Relaxed structures: Ti3Sn

The outermost plane of Sn on both faces of a (110) film of Ti3Sn was replaced by Si, In or Pb. The film has 16 atoms in its cell. They relaxed, at the in-plane lattice that an earlier step gave it.

A (110) film of Ti3Sn, about 10 Å thick, relaxed in PBEsol:
16
Lattice="4.6917 0 0 0 5.9211 0 0 0 21.3132" pbc="T T F"
Sn 1.173 5.586 6.386
Ti 1.173 2.625 7.032
Ti 3.519 1.019 7.36
Ti 3.519 4.232 7.36
Ti 1.173 1.036 9.066
Ti 1.173 4.214 9.066
Ti 3.519 2.625 9.559
Sn 3.519 5.586 9.891
Sn 1.173 2.625 11.422
Ti 1.173 5.586 11.754
Ti 3.519 1.254 12.248
Ti 3.519 3.997 12.248
Ti 1.173 1.271 13.953
Ti 1.173 3.979 13.954
Ti 3.519 5.586 14.281
Sn 3.519 2.625 14.927

A (110) film of Ti3Sn, about 10 Å thick, with Si for the outermost Sn, spin-polarized, relaxed in PBEsol:
16
Lattice="4.6917 0 0 0 5.9211 0 0 0 21.5409" pbc="T T F"
Si 1.173 5.586 6.864
Ti 1.173 2.626 7.242
Ti 3.519 0.934 7.448
Ti 3.519 4.316 7.448
Ti 1.173 1.018 9.2
Ti 1.173 4.232 9.2
Ti 3.519 2.625 9.582
Sn 3.519 5.586 10.027
Sn 1.173 2.625 11.514
Ti 1.173 5.586 11.959
Ti 3.519 1.272 12.341
Ti 3.519 3.979 12.341
Ti 1.173 1.356 14.093
Ti 1.173 3.895 14.093
Ti 3.519 5.586 14.299
Si 3.519 2.625 14.677

A (110) film of Ti3Sn, about 10 Å thick, with In for the outermost Sn, spin-polarized, relaxed in PBEsol:
16
Lattice="4.6917 0 0 0 5.9211 0 0 0 21.5409" pbc="T T F"
In 1.173 5.584 6.492
Ti 1.173 2.624 6.733
Ti 3.519 1.162 7.451
Ti 3.519 4.084 7.452
Ti 1.173 1.147 9.125
Ti 1.173 4.104 9.125
Ti 3.519 2.624 9.843
Sn 3.519 5.585 9.922
Sn 1.173 2.626 11.618
Ti 1.173 5.587 11.698
Ti 3.519 1.143 12.416
Ti 3.519 4.107 12.416
Ti 1.173 1.128 14.09
Ti 1.173 4.127 14.089
Ti 3.519 5.587 14.808
In 3.519 2.627 15.049

A (110) film of Ti3Sn, about 10 Å thick, with Pb for the outermost Sn, spin-polarized, relaxed in PBEsol:
16
Lattice="4.6917 0 0 0 5.9211 0 0 0 21.5409" pbc="T T F"
Pb 1.173 5.586 6.38
Ti 1.173 2.625 6.904
Ti 3.519 1.102 7.456
Ti 3.519 4.149 7.456
Ti 1.173 1.1 9.152
Ti 1.173 4.151 9.152
Ti 3.519 2.625 9.776
Sn 3.519 5.586 9.958
Sn 1.173 2.625 11.583
Ti 1.173 5.586 11.765
Ti 3.519 1.19 12.389
Ti 3.519 4.06 12.389
Ti 1.173 1.189 14.085
Ti 1.173 4.063 14.085
Ti 3.519 5.586 14.637
Pb 3.519 2.625 15.161
